Relaxed structures: Sn4Ge9Si3

A uniaxial stress strained Sn4Ge9Si3 along [0001]. Positive strain is tensile. Indices refer to the conventional cell of the ordered crystal (P3m1). The atoms and the rest of the lattice relaxed, so that the only stress is the imposed one.

Sn4Ge9Si3 (P3m1), relaxed in PW91 (VASP):
{"group": "P3m1", "cell": {"a": 4.198, "c": 27.576}, "sites": [["Ge", "1a", 0, 0, 0.0577], ["Ge", "1a", 0, 0, 0.2887], ["Ge", "1a", 0, 0, 0.4516], ["Ge", "1a", 0, 0, 0.5419], ["Ge", "1a", 0, 0, 0.7047], ["Ge", "1b", "1/3", "2/3", 0.174], ["Ge", "1b", "1/3", "2/3", 0.5702], ["Ge", "1c", "2/3", "1/3", 0.3172], ["Ge", "1c", "2/3", "1/3", 0.8379], ["Si", "1a", 0, 0, 0.2005], ["Si", "1b", "1/3", "2/3", 0.0844], ["Si", "1c", "2/3", "1/3", 0.9262], ["Sn", "1a", 0, 0, 0.8013], ["Sn", "1a", 0, 0, 0.9601], ["Sn", "1b", "1/3", "2/3", 0.6684], ["Sn", "1c", "2/3", "1/3", 0.4152]]}

Sn4Ge9Si3 (P3m1), -1.5% uniaxial strain along [0001], relaxed in PBEsol (GPAW):
{"group": "P3m1", "cell": {"a": 4.143, "c": 26.719}, "sites": [["Ge", "1a", 0, 0, 0.0579], ["Ge", "1a", 0, 0, 0.2899], ["Ge", "1a", 0, 0, 0.4513], ["Ge", "1a", 0, 0, 0.5423], ["Ge", "1a", 0, 0, 0.7039], ["Ge", "1b", "1/3", "2/3", 0.1746], ["Ge", "1b", "1/3", "2/3", 0.5698], ["Ge", "1c", "2/3", "1/3", 0.3176], ["Ge", "1c", "2/3", "1/3", 0.8368], ["Si", "1a", 0, 0, 0.2006], ["Si", "1b", "1/3", "2/3", 0.0839], ["Si", "1c", "2/3", "1/3", 0.9264], ["Sn", "1a", 0, 0, 0.8009], ["Sn", "1a", 0, 0, 0.9598], ["Sn", "1b", "1/3", "2/3", 0.6683], ["Sn", "1c", "2/3", "1/3", 0.416]]}

Sn4Ge9Si3 (P3m1), +1.5% uniaxial strain along [0001], relaxed in PBEsol (GPAW):
{"group": "P3m1", "cell": {"a": 4.121, "c": 27.533}, "sites": [["Ge", "1a", 0, 0, 0.0572], ["Ge", "1a", 0, 0, 0.2889], ["Ge", "1a", 0, 0, 0.4518], ["Ge", "1a", 0, 0, 0.5416], ["Ge", "1a", 0, 0, 0.7048], ["Ge", "1b", "1/3", "2/3", 0.1737], ["Ge", "1b", "1/3", "2/3", 0.5706], ["Ge", "1c", "2/3", "1/3", 0.3181], ["Ge", "1c", "2/3", "1/3", 0.8377], ["Si", "1a", 0, 0, 0.2009], ["Si", "1b", "1/3", "2/3", 0.0844], ["Si", "1c", "2/3", "1/3", 0.9258], ["Sn", "1a", 0, 0, 0.8007], ["Sn", "1a", 0, 0, 0.9604], ["Sn", "1b", "1/3", "2/3", 0.668], ["Sn", "1c", "2/3", "1/3", 0.4153]]}

Sn4Ge9Si3 (P3m1), +3% uniaxial strain along [0001], relaxed in PBEsol (GPAW):
{"group": "P3m1", "cell": {"a": 4.109, "c": 27.94}, "sites": [["Ge", "1a", 0, 0, 0.057], ["Ge", "1a", 0, 0, 0.2882], ["Ge", "1a", 0, 0, 0.4523], ["Ge", "1a", 0, 0, 0.5415], ["Ge", "1a", 0, 0, 0.7054], ["Ge", "1b", "1/3", "2/3", 0.1732], ["Ge", "1b", "1/3", "2/3", 0.5711], ["Ge", "1c", "2/3", "1/3", 0.3179], ["Ge", "1c", "2/3", "1/3", 0.8383], ["Si", "1a", 0, 0, 0.2008], ["Si", "1b", "1/3", "2/3", 0.0846], ["Si", "1c", "2/3", "1/3", 0.9256], ["Sn", "1a", 0, 0, 0.8007], ["Sn", "1a", 0, 0, 0.9607], ["Sn", "1b", "1/3", "2/3", 0.6681], ["Sn", "1c", "2/3", "1/3", 0.4146]]}

Sn4Ge9Si3 (P3m1), +3% uniaxial strain along [0001], relaxed in PW91 (VASP):
{"group": "P3m1", "cell": {"a": 4.179, "c": 28.403}, "sites": [["Ge", "1a", 0, 0, 0.0572], ["Ge", "1a", 0, 0, 0.2876], ["Ge", "1a", 0, 0, 0.4523], ["Ge", "1a", 0, 0, 0.5416], ["Ge", "1a", 0, 0, 0.7056], ["Ge", "1b", "1/3", "2/3", 0.1731], ["Ge", "1b", "1/3", "2/3", 0.5709], ["Ge", "1c", "2/3", "1/3", 0.3172], ["Ge", "1c", "2/3", "1/3", 0.8388], ["Si", "1a", 0, 0, 0.2005], ["Si", "1b", "1/3", "2/3", 0.0847], ["Si", "1c", "2/3", "1/3", 0.9258], ["Sn", "1a", 0, 0, 0.8012], ["Sn", "1a", 0, 0, 0.9606], ["Sn", "1b", "1/3", "2/3", 0.6684], ["Sn", "1c", "2/3", "1/3", 0.4144]]}

Sn4Ge9Si3 (P3m1), +3% uniaxial strain along [0001], relaxed in r2SCAN (VASP):
{"group": "P3m1", "cell": {"a": 4.116, "c": 28.006}, "sites": [["Ge", "1a", 0, 0, 0.0572], ["Ge", "1a", 0, 0, 0.2884], ["Ge", "1a", 0, 0, 0.452], ["Ge", "1a", 0, 0, 0.5409], ["Ge", "1a", 0, 0, 0.7052], ["Ge", "1b", "1/3", "2/3", 0.1735], ["Ge", "1b", "1/3", "2/3", 0.5704], ["Ge", "1c", "2/3", "1/3", 0.3182], ["Ge", "1c", "2/3", "1/3", 0.8383], ["Si", "1a", 0, 0, 0.2012], ["Si", "1b", "1/3", "2/3", 0.085], ["Si", "1c", "2/3", "1/3", 0.9254], ["Sn", "1a", 0, 0, 0.8007], ["Sn", "1a", 0, 0, 0.9605], ["Sn", "1b", "1/3", "2/3", 0.6678], ["Sn", "1c", "2/3", "1/3", 0.4151]]}

Sn4Ge9Si3 (P3m1), +3% uniaxial strain along [0001], other dimensions held, relaxed in PBEsol (GPAW):
{"group": "P3m1", "cell": {"a": 4.131, "c": 27.94}, "sites": [["Ge", "1a", 0, 0, 0.057], ["Ge", "1a", 0, 0, 0.2885], ["Ge", "1a", 0, 0, 0.4521], ["Ge", "1a", 0, 0, 0.5414], ["Ge", "1a", 0, 0, 0.7052], ["Ge", "1b", "1/3", "2/3", 0.1734], ["Ge", "1b", "1/3", "2/3", 0.5709], ["Ge", "1c", "2/3", "1/3", 0.318], ["Ge", "1c", "2/3", "1/3", 0.8381], ["Si", "1a", 0, 0, 0.2009], ["Si", "1b", "1/3", "2/3", 0.0845], ["Si", "1c", "2/3", "1/3", 0.9256], ["Sn", "1a", 0, 0, 0.8007], ["Sn", "1a", 0, 0, 0.9605], ["Sn", "1b", "1/3", "2/3", 0.6681], ["Sn", "1c", "2/3", "1/3", 0.415]]}
